Relaxed structures: Ge3Si6C

One point defect at a time was put into Ge3Si6C: Si-on-Ge antisite (site 1 of 3); C-on-Ge antisite (site 2 of 3). The perfect cell has 50 atoms. Its lattice was held, and the atoms relaxed.

Ge3Si6C (Imm2), relaxed in r2SCAN:
{"group": "Imm2", "cell": {"a": 3.732, "b": 3.738, "c": 26.571}, "sites": [["C", "2b", 0, 0.5, 0.6505], ["Ge", "2a", 0, 0, 0.2929], ["Ge", "2b", 0, 0.5, 0.0603], ["Ge", "2b", 0, 0.5, 0.453], ["Si", "2a", 0, 0, 0.114], ["Si", "2a", 0, 0, 0.5068], ["Si", "2a", 0, 0, 0.6874], ["Si", "2a", 0, 0, 0.8988], ["Si", "2b", 0, 0.5, 0.2393], ["Si", "2b", 0, 0.5, 0.847]]}

Ge3Si6C (Imm2), relaxed in PBEsol:
{"group": "Imm2", "cell": {"a": 3.726, "b": 3.728, "c": 26.5}, "sites": [["C", "2b", 0, 0.5, 0.8494], ["Ge", "2a", 0, 0, 0.7076], ["Ge", "2b", 0, 0.5, 0.0469], ["Ge", "2b", 0, 0.5, 0.4391], ["Si", "2a", 0, 0, 0.1013], ["Si", "2a", 0, 0, 0.3134], ["Si", "2a", 0, 0, 0.4927], ["Si", "2a", 0, 0, 0.8849], ["Si", "2b", 0, 0.5, 0.2615], ["Si", "2b", 0, 0.5, 0.6533]]}

Ge3Si6C (Imm2), relaxed in r2SCAN+D3(BJ)-ATM:
{"group": "Imm2", "cell": {"a": 3.72, "b": 3.727, "c": 26.488}, "sites": [["C", "2b", 0, 0.5, 0.6505], ["Ge", "2a", 0, 0, 0.2929], ["Ge", "2b", 0, 0.5, 0.0603], ["Ge", "2b", 0, 0.5, 0.453], ["Si", "2a", 0, 0, 0.114], ["Si", "2a", 0, 0, 0.5068], ["Si", "2a", 0, 0, 0.6873], ["Si", "2a", 0, 0, 0.8988], ["Si", "2b", 0, 0.5, 0.2393], ["Si", "2b", 0, 0.5, 0.847]]}

A neutral Si-on-Ge antisite (site 1 of 3) in Ge3Si6C (Imm2), 50-atom cell, relaxed in r2SCAN:
50
Lattice="-3.7316 -7.4755 0 7.4633 -3.7378 0 -1.8658 5.6067 13.2856" pbc="T T T"
Ge 1.865 -7.474 1.25
Ge 5.598 -3.739 1.25
Ge -1.866 -7.476 1.257
Ge -1.869 -3.74 1.253
Ge 1.869 -3.735 1.253
Si 0.003 -7.479 2.695
Si 3.727 -7.48 2.694
Si 0 -3.738 2.689
Si 3.736 -3.734 2.694
Si -0.003 0.004 2.695
Si -3.759 -5.607 4.084
Si -0.005 -5.607 4.065
Si 3.732 -5.607 4.064
Si 0.005 -1.869 4.065
Si 3.759 -1.869 4.084
Ge -1.874 -5.605 5.503
Ge 1.863 -5.615 5.502
Ge -1.863 -1.861 5.502
Ge 1.874 -1.871 5.503
Si 5.597 -1.869 5.504
Si 1.866 -7.501 6.91
Si -1.865 -3.733 6.926
Si 1.865 -3.742 6.926
Si -1.866 0.025 6.91
Si 1.866 0 6.927
Si -3.733 -3.742 8.3
Si 0 -3.738 8.304
Si 3.733 -3.734 8.3
Si -0.003 0.005 8.301
Si 3.734 -0.005 8.301
C 0.004 -5.609 9.282
C -3.732 -1.869 9.28
C -0.004 -1.866 9.282
C 3.73 -1.869 9.284
C 0.001 1.869 9.284
Si 1.866 -5.606 10.255
Si -1.866 -1.869 10.255
Si 1.864 -1.868 10.256
Si -1.866 1.869 10.258
Si 1.867 1.868 10.256
Ge -1.866 -3.738 11.683
Ge 1.866 -3.738 11.683
Ge -1.866 -0.001 11.684
Ge 1.866 0 11.683
Ge -1.866 3.738 11.684
Si 0 -3.738 13.106
Si -3.731 -0.002 13.107
Si 0.001 0.002 13.107
Si 3.73 -0.002 13.107
Si -0.001 3.739 13.107

A neutral Si-on-Ge antisite (site 1 of 3) in Ge3Si6C (Imm2), 50-atom cell, relaxed in PBEsol:
50
Lattice="-3.7284 -7.4513 0 7.4567 -3.7256 0 -1.8642 5.5884 13.25" pbc="T T T"
Ge 1.863 -7.45 1.243
Ge -1.868 -3.729 1.247
Ge 1.868 -3.723 1.247
Ge 5.593 -3.727 1.243
Ge -1.864 -7.451 1.251
Si 0.004 -7.456 2.69
Si 3.723 -7.456 2.69
Si 0 -3.726 2.683
Si 3.734 -3.721 2.69
Si -0.004 0.004 2.69
Si -3.758 -5.588 4.082
Si -0.006 -5.588 4.062
Si 3.728 -5.588 4.061
Si 0.006 -1.863 4.062
Si 3.758 -1.863 4.082
Ge -1.873 -5.586 5.501
Ge 1.861 -5.597 5.5
Ge -1.861 -1.854 5.5
Ge 1.873 -1.865 5.501
Si 5.593 -1.863 5.503
Si 1.864 -7.478 6.911
Si -1.864 -3.72 6.927
Si 1.864 -3.731 6.927
Si -1.864 0.027 6.911
Si 1.864 0 6.928
Si -3.73 -3.729 8.299
Si 0 -3.726 8.303
Si 3.73 -3.722 8.299
Si -0.003 0.005 8.3
Si 3.731 -0.005 8.3
C 0.004 -5.591 9.254
C -3.728 -1.863 9.252
C -0.004 -1.86 9.254
C 3.727 -1.863 9.256
C 0.002 1.863 9.256
Si 1.865 -5.588 10.199
Si -1.865 -1.864 10.199
Si 1.862 -1.862 10.2
Si -1.864 1.863 10.202
Si 1.866 1.862 10.2
Ge -1.864 -3.726 11.635
Ge 1.864 -3.726 11.635
Ge -1.864 -0.001 11.636
Ge 1.864 0 11.635
Ge -1.864 3.726 11.636
Si 0 -3.726 13.057
Si -3.728 -0.002 13.059
Si 0.001 0.003 13.059
Si 3.727 -0.003 13.059
Si -0.001 3.727 13.059

A neutral Si-on-Ge antisite (site 1 of 3) in Ge3Si6C (Imm2), 50-atom cell, relaxed in r2SCAN+D3(BJ)-ATM:
50
Lattice="-3.7205 -7.4532 0 7.441 -3.7266 0 -1.8602 5.5899 13.244" pbc="T T T"
Ge 1.86 -7.452 1.245
Ge -1.863 -3.729 1.249
Ge 1.863 -3.724 1.249
Ge 5.581 -3.728 1.245
Ge -1.86 -7.453 1.252
Si 0.003 -7.457 2.686
Si 3.716 -7.457 2.686
Si 0 -3.727 2.68
Si 3.725 -3.722 2.686
Si -0.003 0.004 2.686
Si -3.748 -5.59 4.072
Si -0.005 -5.59 4.053
Si 3.72 -5.59 4.052
Si 0.005 -1.863 4.053
Si 3.748 -1.863 4.072
Ge -1.868 -5.588 5.486
Ge 1.858 -5.598 5.486
Ge -1.858 -1.855 5.486
Ge 1.868 -1.865 5.486
Si 5.581 -1.863 5.488
Si 1.86 -7.478 6.889
Si -1.86 -3.722 6.905
Si 1.86 -3.731 6.905
Si -1.86 0.025 6.889
Si 1.86 0 6.906
Si -3.722 -3.73 8.276
Si 0 -3.727 8.28
Si 3.722 -3.723 8.276
Si -0.003 0.005 8.277
Si 3.723 -0.005 8.277
C 0.004 -5.592 9.253
C -3.72 -1.863 9.251
C -0.004 -1.861 9.253
C 3.719 -1.864 9.255
C 0.001 1.864 9.255
Si 1.861 -5.589 10.221
Si -1.861 -1.864 10.221
Si 1.859 -1.862 10.222
Si -1.86 1.863 10.224
Si 1.862 1.862 10.222
Ge -1.86 -3.726 11.645
Ge 1.86 -3.727 11.645
Ge -1.86 -0.001 11.646
Ge 1.86 0 11.646
Ge -1.86 3.727 11.646
Si 0 -3.727 13.064
Si -3.72 -0.002 13.065
Si 0.001 0.002 13.065
Si 3.719 -0.002 13.065
Si -0.001 3.728 13.065

A neutral C-on-Ge antisite (site 2 of 3) in Ge3Si6C (Imm2), 50-atom cell, relaxed in r2SCAN:
50
Lattice="-3.7316 -7.4755 0 7.4633 -3.7378 0 -1.8658 5.6067 13.2856" pbc="T T T"
Si 1.867 -9.057 0.053
Si 1.865 -5.894 0.053
Ge -1.771 -7.506 1.238
C 1.866 -7.476 1.246
Ge -1.96 -3.707 1.238
Ge 1.838 -3.834 1.264
Ge 5.625 -3.641 1.264
Si 0.289 -7.48 2.453
Si 3.443 -7.471 2.453
Si -0.062 -3.736 2.688
Si 3.732 -3.738 2.698
Si 0.062 -0.002 2.688
Si 0.045 -5.661 3.972
Si 3.668 -5.662 3.985
Si -3.777 -5.552 3.972
Si 3.795 -1.813 3.985
Si 0 -1.869 4.061
Ge -1.866 -5.607 5.403
Ge -1.904 -1.9 5.45
Ge 1.904 -1.838 5.45
Ge 1.853 -5.598 5.492
Ge 5.61 -1.877 5.492
Si 1.866 -7.476 6.922
Si -1.86 -3.755 6.896
Si 1.881 -3.717 6.904
Si -1.881 -0.021 6.904
Si 1.86 0.018 6.896
Si -3.731 -3.737 8.31
Si -0.001 -3.713 8.296
Si 3.732 -3.738 8.311
Si 0.001 -0.025 8.296
Si 3.731 -0.001 8.31
C -0.012 -5.629 9.32
C 0 -1.869 9.289
C 3.742 -1.896 9.305
C -3.742 -1.842 9.305
C 0.012 1.891 9.32
Si 1.815 -5.589 10.305
Si -1.885 -1.864 10.284
Si 1.885 -1.874 10.284
Si -1.815 1.851 10.305
Si 1.866 1.869 10.338
Ge -1.866 3.738 11.694
Ge -1.809 -3.699 11.77
Ge 1.804 -3.699 11.768
Ge -1.804 -0.039 11.768
Ge 1.809 -0.039 11.77
Si -3.732 0 13.1
Si 3.731 0.067 13.107
Si 0.001 3.67 13.107

A neutral C-on-Ge antisite (site 2 of 3) in Ge3Si6C (Imm2), 50-atom cell, relaxed in PBEsol:
50
Lattice="-3.7284 -7.4513 0 7.4567 -3.7256 0 -1.8642 5.5884 13.25" pbc="T T T"
Si 1.866 -9.019 0.049
Si 1.863 -5.883 0.049
Ge -1.765 -7.485 1.231
C 1.864 -7.451 1.237
Ge -1.964 -3.692 1.231
Ge 1.835 -3.825 1.259
Ge 5.622 -3.626 1.259
Si 0.3 -7.457 2.438
Si 3.429 -7.445 2.438
Si -0.067 -3.723 2.684
Si 3.728 -3.726 2.696
Si 0.067 -0.002 2.684
Si 0.047 -5.651 3.961
Si 3.66 -5.652 3.977
Si -3.775 -5.526 3.961
Si 3.797 -1.8 3.977
Si 0 -1.863 4.061
Ge -1.864 -5.588 5.392
Ge -1.907 -1.896 5.445
Ge 1.907 -1.83 5.445
Ge 1.849 -5.58 5.49
Ge 5.608 -1.872 5.49
Si 1.864 -7.451 6.922
Si -1.857 -3.746 6.895
Si 1.879 -3.703 6.904
Si -1.879 -0.023 6.904
Si 1.857 0.02 6.895
Si -3.727 -3.722 8.309
Si -0.001 -3.705 8.297
Si 3.728 -3.726 8.309
Si 0.001 -0.02 8.297
Si 3.727 -0.003 8.309
C -0.014 -5.61 9.292
C 0 -1.863 9.266
C 3.74 -1.89 9.279
C -3.74 -1.836 9.279
C 0.014 1.885 9.292
Si -1.88 -1.858 10.232
Si 1.88 -1.868 10.232
Si 1.816 -5.569 10.252
Si -1.816 1.843 10.252
Si 1.864 1.863 10.287
Ge -1.864 3.726 11.646
Ge -1.8 -3.687 11.727
Ge 1.797 -3.688 11.725
Ge -1.797 -0.038 11.725
Ge 1.8 -0.038 11.727
Si -3.728 0 13.053
Si 3.726 0.072 13.058
Si 0.002 3.653 13.058

A neutral C-on-Ge antisite (site 2 of 3) in Ge3Si6C (Imm2), 50-atom cell, relaxed in r2SCAN+D3(BJ)-ATM:
50
Lattice="-3.7205 -7.4532 0 7.441 -3.7266 0 -1.8602 5.5899 13.244" pbc="T T T"
Si 1.862 -9.03 0.052
Si 1.859 -5.877 0.052
Ge -1.766 -7.484 1.234
C 1.86 -7.453 1.241
Ge -1.955 -3.695 1.234
Ge 1.833 -3.823 1.26
Ge 5.608 -3.63 1.26
Si 0.288 -7.458 2.445
Si 3.432 -7.448 2.445
Si -0.063 -3.725 2.68
Si 3.72 -3.727 2.69
Si 0.063 -0.002 2.68
Si 0.044 -5.646 3.959
Si 3.657 -5.647 3.972
Si -3.765 -5.534 3.959
Si 0 -1.863 4.05
Si 3.784 -1.806 3.972
Ge -1.86 -5.59 5.385
Ge -1.899 -1.895 5.433
Ge 1.899 -1.832 5.433
Ge 1.847 -5.581 5.475
Ge 5.594 -1.872 5.475
Si 1.86 -7.453 6.9
Si -1.854 -3.745 6.874
Si 1.876 -3.705 6.882
Si -1.876 -0.022 6.882
Si 1.854 0.018 6.874
Si -3.72 -3.726 8.285
Si -0.001 -3.7 8.271
Si 3.72 -3.727 8.287
Si 0.001 -0.027 8.271
Si 3.72 -0.001 8.285
C -0.012 -5.613 9.292
C 0 -1.863 9.26
C 3.731 -1.891 9.277
C -3.731 -1.836 9.277
C 0.012 1.886 9.292
Si 1.809 -5.572 10.273
Si -1.88 -1.859 10.251
Si 1.88 -1.868 10.251
Si -1.809 1.845 10.273
Si 1.86 1.863 10.306
Ge -1.802 -3.689 11.733
Ge 1.798 -3.688 11.731
Ge -1.798 -0.038 11.731
Ge 1.802 -0.038 11.733
Ge -1.86 3.727 11.658
Si -3.72 0 13.059
Si 3.719 0.068 13.066
Si 0.001 3.658 13.066
